Relaxed structures: SrLa2Ag2Al7

In SrLa2Ag2Al7, one Ag atom in 6 was replaced by Cd, In or Pb. All runs used one cell of 36 atoms, in which the atoms and the lattice relaxed.

SrLa2Ag2Al7 (C2/m), relaxed in r2SCAN:
{"group": "C2/m", "cell": {"a": 9.914, "b": 5.721, "c": 9.619, "beta": 110.1}, "sites": [["Ag", "4i", 0.1639, 0.5, 0.9912], ["Al", "2d", 0, 0.5, 0.5], ["Al", "4i", 0.0854, 0.5, 0.2444], ["Al", "8j", 0.1705, 0.244, 0.7557], ["La", "4i", 0.1433, 0, 0.4297], ["Sr", "2a", 0, 0, 0]]}

SrLa2Ag2Al7 (C2/m), relaxed in PBEsol:
{"group": "C2/m", "cell": {"a": 9.841, "b": 5.679, "c": 9.533, "beta": 110.13}, "sites": [["Ag", "4i", 0.1639, 0.5, 0.9914], ["Al", "2d", 0, 0.5, 0.5], ["Al", "4i", 0.0854, 0.5, 0.2444], ["Al", "8j", 0.1705, 0.2439, 0.7556], ["La", "4i", 0.1436, 0, 0.4305], ["Sr", "2a", 0, 0, 0]]}

SrLa2Ag2Al7 (C2/m), relaxed in HSE06:
{"group": "C2/m", "cell": {"a": 9.962, "b": 5.749, "c": 9.609, "beta": 110.2}, "sites": [["Ag", "4i", 0.1634, 0.5, 0.9898], ["Al", "2d", 0, 0.5, 0.5], ["Al", "4i", 0.0869, 0.5, 0.2463], ["Al", "8j", 0.1702, 0.2427, 0.7538], ["La", "4i", 0.1425, 0, 0.4275], ["Sr", "2a", 0, 0, 0]]}

Cd substituting for Ag in SrLa2Ag2Al7 (C2/m), 1 in 6, relaxed in r2SCAN:
36
Lattice="-2.8701 -1.6571 -9.0502 -8.6048 4.9665 -0.0009 8.6061 4.9687 0.0018" pbc="T T T"
Cd -2.868 1.656 -8.981
Ag 2.868 1.656 -8.965
Ag 0 6.623 -8.965
Al -4.362 0.793 -6.786
Al -1.375 0.791 -6.785
Al -8.602 3.346 -6.838
Al 2.864 3.348 -6.835
Al -2.87 3.381 -6.785
Al -7.2 5.771 -6.836
Al -4.27 5.78 -6.837
Al -1.469 5.782 -6.835
Al 1.464 5.774 -6.835
La -5.741 3.311 -5.163
La 0.003 3.313 -5.167
La -2.869 8.275 -5.162
Al -2.874 1.652 -4.522
Al -5.732 6.619 -4.535
Al 0 6.628 -4.535
La -8.601 4.956 -3.88
La -2.875 4.976 -3.879
La 2.872 4.97 -3.879
Al -1.417 2.493 -2.266
Al 1.418 2.493 -2.267
Al 0 4.949 -2.267
Al -4.339 2.505 -2.209
Al 4.337 2.506 -2.209
Al -5.738 4.925 -2.21
Al 5.739 4.926 -2.207
Al -1.47 7.47 -2.209
Al 1.471 7.471 -2.209
Ag -2.848 1.667 -0.082
Ag 2.846 1.669 -0.082
Ag 0 6.597 -0.082
Sr -2.893 4.982 -0.003
Sr 2.895 4.983 -0.004
Sr 0.001 9.906 -0.002

Cd substituting for Ag in SrLa2Ag2Al7 (C2/m), 1 in 6, relaxed in PBEsol:
36
Lattice="-2.8485 -1.6446 -8.9705 -8.5397 4.9288 -0.0009 8.5412 4.9312 0.0019" pbc="T T T"
Cd -2.846 1.643 -8.902
Ag 2.847 1.643 -8.889
Ag 0 6.573 -8.889
Al -8.537 3.321 -6.779
Al 2.843 3.324 -6.776
Al -7.146 5.726 -6.777
Al -4.237 5.736 -6.778
Al -1.459 5.738 -6.776
Al 1.454 5.73 -6.776
Al -4.328 0.788 -6.722
Al -1.367 0.786 -6.72
Al -2.849 3.353 -6.72
La -5.698 3.286 -5.112
La 0.003 3.288 -5.119
La -2.848 8.212 -5.111
Al -2.853 1.639 -4.48
Al -5.688 6.569 -4.497
Al 0 6.579 -4.496
La -8.536 4.918 -3.851
La -2.854 4.939 -3.85
La 2.851 4.932 -3.85
Al 1.406 2.475 -2.251
Al 0 4.909 -2.251
Al -4.306 2.486 -2.189
Al -1.404 2.476 -2.249
Al 4.304 2.486 -2.189
Al -5.695 4.888 -2.191
Al 5.695 4.888 -2.187
Al -1.458 7.414 -2.19
Al 1.459 7.414 -2.189
Ag -2.825 1.655 -0.079
Ag 2.823 1.657 -0.079
Ag 0 6.546 -0.079
Sr -2.87 4.943 -0.001
Sr 2.872 4.945 -0.003
Sr 0.001 9.833 0

Cd substituting for Ag in SrLa2Ag2Al7 (C2/m), 1 in 6, relaxed in HSE06:
36
Lattice="-2.8807 -1.6632 -9.0399 -8.6425 4.9885 0.0003 8.6436 4.9904 -0.0006" pbc="T T T"
Cd -2.878 1.665 -8.958
Sr -5.788 3.341 -9.039
Sr -2.88 8.285 -9.039
Ag 2.883 1.664 -8.946
Ag 0.002 6.654 -8.946
Al -4.388 0.793 -6.761
Al -1.371 0.79 -6.76
Al -8.638 3.368 -6.813
Al -2.882 3.406 -6.76
Al 2.878 3.371 -6.813
Al -7.236 5.793 -6.812
Al -4.282 5.804 -6.813
Al -1.48 5.805 -6.812
Al 1.477 5.796 -6.813
La -5.765 3.327 -5.176
La 0.005 3.329 -5.177
La -2.88 8.312 -5.176
Al -2.886 1.66 -4.519
Al -5.756 6.649 -4.53
Al 0.001 6.659 -4.531
La -8.639 4.978 -3.857
La -2.888 4.997 -3.858
La 2.885 4.992 -3.858
Al -1.415 2.509 -2.28
Al 1.416 2.51 -2.282
Al 0.001 4.961 -2.282
Al -4.363 2.522 -2.223
Al 4.362 2.522 -2.225
Al -5.764 4.94 -2.225
Al 5.766 4.94 -2.224
Al -1.483 7.506 -2.225
Al 1.485 7.506 -2.225
Ag -2.859 1.675 -0.095
Ag 2.856 1.677 -0.096
Ag 0 6.624 -0.096
Sr 2.909 5.006 0

In substituting for Ag in SrLa2Ag2Al7 (C2/m), 1 in 6, relaxed in r2SCAN:
36
Lattice="-2.8774 -1.6613 -9.0498 -8.6211 4.9767 -0.0023 8.6217 4.9777 0.0045" pbc="T T T"
In -2.878 1.656 -8.974
Ag 2.87 1.658 -8.962
Ag -0.003 6.634 -8.962
Al -4.392 0.782 -6.764
Al -1.359 0.782 -6.763
Al -8.612 3.349 -6.836
Al -2.876 3.409 -6.763
Al 2.865 3.35 -6.829
Al -7.21 5.777 -6.833
Al -4.279 5.799 -6.834
Al -1.475 5.799 -6.83
Al 1.46 5.783 -6.829
La -5.755 3.318 -5.167
La 0.003 3.32 -5.164
La -2.877 8.288 -5.164
Al -2.886 1.652 -4.528
Al -5.74 6.63 -4.542
Al -0.001 6.646 -4.539
La -8.614 4.961 -3.873
La -2.883 4.991 -3.87
La 2.875 4.978 -3.868
Al -1.433 2.49 -2.291
Al 1.434 2.487 -2.29
Al -0.003 4.975 -2.29
Al -4.35 2.513 -2.212
Al 4.346 2.514 -2.21
Al -5.755 4.932 -2.213
Al 5.749 4.931 -2.208
Al -1.479 7.481 -2.211
Al 1.477 7.484 -2.21
Ag -2.866 1.663 -0.085
Ag 2.867 1.664 -0.083
Ag 0.001 6.627 -0.083
Sr -2.908 4.997 -0.002
Sr 2.909 4.998 0.001
Sr 0.001 9.915 0

In substituting for Ag in SrLa2Ag2Al7 (C2/m), 1 in 6, relaxed in PBEsol:
36
Lattice="-2.8566 -1.6493 -8.9711 -8.5572 4.9396 -0.0025 8.5579 4.9409 0.0051" pbc="T T T"
In -2.856 1.644 -8.896
Ag 2.848 1.645 -8.887
Ag -0.004 6.584 -8.887
Al -8.548 3.325 -6.78
Al 2.842 3.326 -6.771
Al -7.157 5.733 -6.776
Al 1.449 5.738 -6.771
Al -4.246 5.755 -6.777
Al -1.465 5.756 -6.773
Al -4.359 0.777 -6.698
Al -1.351 0.777 -6.694
Al -2.855 3.382 -6.694
La -5.714 3.293 -5.116
La 0.003 3.295 -5.119
La -2.856 8.226 -5.114
Al -2.867 1.638 -4.483
Al -5.695 6.579 -4.504
Al -0.002 6.599 -4.501
La -8.549 4.924 -3.843
La 2.854 4.941 -3.838
La -2.862 4.955 -3.841
Al -1.419 2.474 -2.276
Al 1.421 2.47 -2.277
Al -0.003 4.935 -2.277
Al -4.318 2.493 -2.191
Al 4.314 2.494 -2.19
Al -5.711 4.896 -2.193
Al 5.706 4.895 -2.186
Al -1.467 7.426 -2.191
Al 1.465 7.429 -2.19
Ag -2.839 1.654 -0.083
Ag 2.84 1.655 -0.08
Ag 0.001 6.572 -0.08
Sr -2.884 4.959 -0.001
Sr 2.886 4.96 0.001
Sr 0.001 9.843 0.001

In substituting for Ag in SrLa2Ag2Al7 (C2/m), 1 in 6, relaxed in HSE06:
36
Lattice="-2.8887 -1.6678 -9.043 -8.6547 4.9947 -0.0021 8.6565 4.9978 0.0041" pbc="T T T"
In -2.888 1.663 -8.952
Sr -5.806 3.347 -9.042
Sr 0.032 3.349 -9.038
Sr -2.887 8.286 -9.04
Ag 2.883 1.665 -8.947
Ag -0.001 6.66 -8.947
Al -8.644 3.366 -6.814
Al 2.875 3.37 -6.808
Al -7.242 5.795 -6.811
Al -4.29 5.819 -6.812
Al -1.484 5.819 -6.809
Al 1.471 5.8 -6.808
Al -4.417 0.781 -6.742
Al -1.356 0.781 -6.74
Al -2.886 3.431 -6.74
La -5.777 3.331 -5.182
La 0.004 3.333 -5.173
La -2.886 8.32 -5.18
Al -2.899 1.657 -4.526
Al -5.761 6.655 -4.538
Al 0 6.672 -4.536
La -8.649 4.979 -3.852
La -2.895 5.009 -3.85
La 2.888 4.998 -3.848
Al -1.43 2.505 -2.305
Al 1.431 2.503 -2.304
Al -0.001 4.984 -2.304
Al -4.372 2.526 -2.229
Al 4.368 2.529 -2.227
Al -5.78 4.944 -2.23
Al 5.774 4.944 -2.225
Al -1.491 7.511 -2.228
Al 1.49 7.514 -2.227
Ag -2.876 1.67 -0.098
Ag 2.876 1.671 -0.096
Ag 0.001 6.651 -0.096

Pb substituting for Ag in SrLa2Ag2Al7 (C2/m), 1 in 6, relaxed in r2SCAN:
36
Lattice="-2.8861 -1.6663 -9.0765 -8.6416 4.9867 -0.0031 8.6438 4.9905 0.0061" pbc="T T T"
Pb -2.883 1.661 -8.974
Ag 2.875 1.662 -8.993
Ag -0.003 6.647 -8.993
Al -8.628 3.345 -6.855
Al -7.219 5.787 -6.851
Al -4.295 5.821 -6.852
Al 2.866 3.35 -6.847
Al -1.475 5.82 -6.848
Al 1.454 5.795 -6.847
Al -4.441 0.761 -6.746
Al -1.326 0.758 -6.74
Al -2.887 3.461 -6.74
La -5.776 3.329 -5.184
La 0.007 3.329 -5.188
La -2.882 8.299 -5.181
Al -2.901 1.65 -4.551
Al -5.747 6.64 -4.566
Al -0.001 6.669 -4.562
La -8.631 4.971 -3.869
La -2.887 5.005 -3.866
La 2.876 4.986 -3.861
Al -1.463 2.481 -2.34
Al 1.464 2.475 -2.336
Al -0.004 5.018 -2.336
Al -4.361 2.523 -2.228
Al 4.359 2.525 -2.22
Al -5.769 4.938 -2.221
Al 5.768 4.94 -2.222
Al -1.486 7.501 -2.218
Al 1.487 7.5 -2.22
Ag -5.707 6.623 -0.085
Ag 5.708 6.621 -0.082
Ag 0.004 6.711 -0.082
Sr -2.904 5.002 -0.002
Sr 2.907 5.004 0.001
Sr 0.002 9.949 0.001

Pb substituting for Ag in SrLa2Ag2Al7 (C2/m), 1 in 6, relaxed in PBEsol:
36
Lattice="-2.8648 -1.654 -8.9926 -8.5794 4.9511 -0.0028 8.5813 4.9544 0.0056" pbc="T T T"
Pb -2.862 1.649 -8.894
Ag 2.854 1.65 -8.913
Ag -0.003 6.599 -8.913
Al -8.564 3.323 -6.797
Al 2.842 3.326 -6.787
Al -7.167 5.744 -6.79
Al -4.261 5.779 -6.794
Al -1.466 5.779 -6.787
Al 1.443 5.751 -6.787
Al -4.407 0.757 -6.675
Al -1.32 0.755 -6.666
Al -2.865 3.432 -6.666
La -5.734 3.305 -5.132
La 0.008 3.306 -5.142
La -2.862 8.239 -5.13
Al -2.884 1.637 -4.503
Al -5.702 6.591 -4.524
Al -0.001 6.624 -4.522
La -8.567 4.935 -3.837
La -2.867 4.971 -3.834
La 2.856 4.95 -3.83
Al -1.445 2.467 -2.322
Al 1.448 2.461 -2.32
Al -0.004 4.975 -2.32
Al -4.33 2.504 -2.205
Al 4.327 2.506 -2.199
Al -5.725 4.904 -2.2
Al 5.726 4.905 -2.199
Al -1.473 7.448 -2.197
Al 1.475 7.447 -2.199
Ag -5.681 6.584 -0.083
Ag 0.004 6.646 -0.08
Ag 5.683 6.583 -0.08
Sr -2.886 4.968 -0.002
Sr 2.889 4.969 0
Sr 0.002 9.874 0.001

Pb substituting for Ag in SrLa2Ag2Al7 (C2/m), 1 in 6, relaxed in HSE06:
36
Lattice="-2.9001 -1.6744 -9.069 -8.6739 5.004 -0.0049 8.6773 5.0098 0.0098" pbc="T T T"
Sr -5.815 3.345 -9.068
Sr 0.019 3.348 -9.062
Sr -2.897 8.312 -9.063
Ag 2.882 1.666 -8.975
Ag -0.006 6.669 -8.975
Pb -2.897 1.665 -8.946
Al -8.658 3.359 -6.834
Al 2.876 3.367 -6.821
Al -7.251 5.801 -6.827
Al -4.307 5.842 -6.829
Al -1.488 5.84 -6.823
Al 1.464 5.813 -6.821
Al -4.465 0.759 -6.723
Al -1.325 0.756 -6.717
Al -2.898 3.48 -6.717
La -5.798 3.339 -5.2
La 0.005 3.34 -5.197
La -2.894 8.329 -5.195
Al -5.767 6.662 -4.561
Al -0.001 6.694 -4.556
Al -2.915 1.654 -4.55
La -8.666 4.99 -3.847
La -2.898 5.02 -3.842
La 2.889 5.005 -3.834
Al -1.459 2.495 -2.353
Al 1.456 2.49 -2.349
Al -0.005 5.022 -2.349
Al -4.383 2.534 -2.246
Al 4.378 2.54 -2.237
Al -5.796 4.949 -2.241
Al 5.79 4.953 -2.236
Al -1.499 7.525 -2.236
Al 1.498 7.527 -2.237
Ag -5.732 6.65 -0.1
Ag 5.734 6.648 -0.091
Ag 0.006 6.731 -0.095
